Relaxed structures: GaAlS3

In GaAlS3, every S atom was replaced by Se or Te. Each began in the structure of GaAlS3, and the atoms and the lattice relaxed within its symmetry.

GaAlSe3 (Imma), held on the lattice of GaAlS3, relaxed in PBEsol (GPAW):
{"group": "Imma", "cell": {"a": 6.543, "b": 9.486, "c": 5.787}, "sites": [["Al", "4b", 0, 0, 0.5], ["Ga", "4e", 0, 0.25, 0.9316], ["Se", "4e", 0, 0.25, 0.3341], ["Se", "8g", 0.25, 0.0833, 0.75]]}
